Crystal record: LaSmMn2Ga2 (P4mm)

This crystal was built from SmMnSi (P4/nmm) by replacing Si by Ga, then making a 1 + 1 superlattice of Sm and La (100) planes.

VASP relaxed the cell in PBEsol, with PBE PAW potentials (Mn_pv, Ga_d, La, Sm), a 500 eV cutoff, Gaussian smearing of 0.1 eV. That geometry also served for MVS (VASP). A copy was also relaxed with the machine-learned potential SevenNet-l3i5.

Computing times, on virtual CPUs of a shared Intel Xeon server
Method | k-points | One run
PBEsol (VASP) | 9×9×5 | not given
MVS (VASP) | 9×9×5 | not given
SevenNet-l3i5 | n/a | under 1 s on 1 CPU
PBEsol+DMFT (w2dynamics) | 10×10×6 | 5.5 min on 8 CPUs
One run is the wall time to compute the 6-atom cell from scratch, at fixed geometry with those k-points, plus any analysis of its bands, orbitals and charges, which differs between methods. DMFT's k-points and times are for primitive cells, which can have fewer atoms, and one run covers its bands and all the iterations of its loop.

The formation energy's elemental references include antiferromagnetic fcc Mn. PBEsol: Without U the 4f levels lie too near the Fermi level. MVS: Without U the 4f levels lie too near the Fermi level. MVS is the meta-GGA “made very simple”, a forerunner of SCAN. The density of states is a broadened average over interpolated bands, and can be 20% or more from the value at the Fermi level itself. The spins were started parallel, and another order may lie lower.

The crystal is tetragonal (P4mm). Its primitive cell in extended XYZ format, in Å:
6
Lattice="-4.2104 0 0 0 0 -4.2104 0 -6.9925 0" pbc="T T T"
Ga 0 -5.668 -2.105
Ga -2.105 -1.344 0
Mn 0 -6.991 0
Mn -2.105 -6.991 -2.105
La 0 -2.304 -2.105
Sm -2.105 -4.672 0

Property | PBEsol | SevenNet-l3i5 | MVS
Formation energy (eV/atom) | −0.191 | −0.229 | n/a
Spin moment per atom (μB) | 1.84 | n/a | 2.27
Volume per atom (Å³) | 20.66 | 21.97 | n/a
Bulk modulus (GPa) | n/a | 44 | n/a
Density of states within 0.4 eV of E_F (states/eV per atom) | 2.18 | n/a | 1.10

It has no band gap in PBEsol, and the states at the Fermi level are mainly Sm f. r2SCAN-L in the program VASP has no result, as it failed a test of convergence. Dynamical mean-field theory (PBEsol+DMFT in w2dynamics; U = 6 eV and J = 0.76 eV on Mn d; no 4f states) describes the paramagnet at 600 K. Such results depend on U and J. The paramagnet is a bad metal, in which d electrons of Mn scatter too strongly to form quasiparticles, so it has no mass enhancement. It has unscreened d moments of up to 3.0 μB.

At 0 K, SevenNet-l3i5 finds no imaginary vibration in a supercell of 24 atoms.